Computed properties of V6CrOs3Ru2 (Immm)

V6CrOs3Ru2 was derived from V6CrRu5 (Immm) by replacing 60% of the Ru by Os in an ordered pattern.

The geometry is from r2SCAN (500 eV cutoff) under symmetry constraints. Values from the hybrid HSE06 and PBEsol follow a separate relaxation.

Computing times, on virtual CPUs of a shared AMD EPYC server
Method | k-points | One run
r2SCAN | 7×7×7 | 1.9 min on 1 CPU
PBEsol | 7×7×7 | 79 s on 2 CPUs
r2SCAN+rVV10 | 7×7×7 | 78 s on 1 CPU
HSE06 | 7×7×7 | 98 s on 12 CPUs
PBEsol+DMFT (w2dynamics) | 8×8×8 | not given
One run is the wall time to compute the 12-atom cell from scratch, at fixed geometry with those k-points, plus any analysis of its bands, orbitals and charges, which differs between methods. DMFT's k-points and times are for primitive cells, which can have fewer atoms, and one run covers its bands and all the iterations of its loop.

The properties listed below are for a state with no moment on Cr. HSE06 tends to make a metal's bands too wide and its moments too large, so a GGA is often nearer to measurement. The density of states is a broadened average over interpolated bands, and can be 20% or more from the value at the Fermi level itself.

The crystal is orthorhombic (Immm). Its primitive cell in extended XYZ format, in Å:
12
Lattice="-4.2044 0 0 0 5.9724 0 2.1022 -2.9862 -6.3245" pbc="T T T"
V 0 1.436 0
V 0 4.536 0
V -2.102 4.515 -2.044
V 0 -1.529 -4.281
V -2.102 1.457 -2.044
V 0 1.529 -4.281
Cr -2.102 0 0
Os -2.102 2.986 0
Os -2.102 2.986 -4.187
Os 0 0 -2.138
Ru 0 2.986 -2.116
Ru -2.102 0 -4.208

At 0 K, PBEsol finds no imaginary vibration at the zone centre. Its r2SCAN energy of mixing from V6CrRu5 and V6CrOs5 in the Immm structure is −12 meV/atom.

Formation energy (eV/atom): r2SCAN gives −0.325, HSE06 gives −0.327, PBEsol gives −0.273
Volume per atom (Å³): r2SCAN gives 13.23, HSE06 gives 13.03, PBEsol gives 13.03
Bulk modulus (GPa): r2SCAN gives 288, PBEsol gives 292
Density of states within 0.4 eV of E_F (states/eV per atom): r2SCAN gives 1.06, HSE06 gives 0.82, PBEsol gives 1.07
Shear modulus (GPa): r2SCAN gives 128, PBEsol gives 125

It has no band gap in r2SCAN, and the states at the Fermi level are mainly V d. It has none in HSE06 either. Dynamical mean-field theory (PBEsol+DMFT in w2dynamics; U = 4.5 eV and J = 0.7 eV on Cr d; U = 4.7 eV and J = 0.62 eV on Ru d; U = 4.9 eV and J = 0.64 eV on V d) describes the paramagnet at 600 K. Such results depend on U and J. The paramagnet is a Fermi liquid. It has a mass enhancement of 1.3 and no large unscreened d moment.